Ba2SrAu6 (P6/mmm)

The starting structure is a calculated one from the Alexandria database (agm005618838).

The geometry is from r2SCAN (our DFT code, 500 eV cutoff) under symmetry constraints. Values from PBEsol (our DFT code) and the machine-learned potential PET-OMAD-S follow a separate relaxation.

Computing times, on virtual CPUs of a shared AMD EPYC server
Method | k-points | One run
r2SCAN (our DFT code) | 5×5×9 | 62 s on 1 CPU
r2SCAN (VASP) | 5×5×9 | not given
PBEsol (our DFT code) | 5×5×9 | 36 s on 1 CPU
r2SCAN+SOC (our DFT code) | 5×5×9 | 64 s on 2 CPUs
HSE06 (our DFT code) | 5×5×9 | 38 s on 12 CPUs
HISS (our DFT code) | 5×5×9 | 51 s on 12 CPUs
PET-OMAD-S | n/a | under 1 s on 1 CPU
One run is the wall time to compute the 9-atom cell from scratch, at fixed geometry with those k-points, plus any analysis of its bands, orbitals and charges, which differs between methods.

The density of states is a broadened average over interpolated bands, and can be 20% or more from the value at the Fermi level itself.

Property | r2SCAN | PBEsol | PET-OMAD-S
Formation energy (eV/atom) | −0.799 | −0.668 | −0.640
Volume per atom (Å³) | 27.48 | 26.41 | 26.34
Bulk modulus (GPa) | n/a | 55 | 51
Density of states at E_F (states/eV per atom) | 0.30 | 0.33 | n/a
Shear modulus (GPa) | n/a | 18 | 17
Debye temperature from elasticity (K) | n/a | 147 | 143
Highest phonon at Γ (cm⁻¹) | n/a | 134 | 132

It has no band gap in r2SCAN. It has none in HSE06 or HISS either.

At 0 K, PBEsol finds no imaginary vibration at the zone centre.

{"space_group": "P6/mmm (No. 191)", "abc_angstrom": [8.326, 8.326, 4.119], "angles": [90, 90, 120], "sites": [["Sr", "1a", 0, 0, 0], ["Ba", "2c", 0.3333, 0.6667, 0], ["Au", "6k", 0, 0.3311, 0.5]]}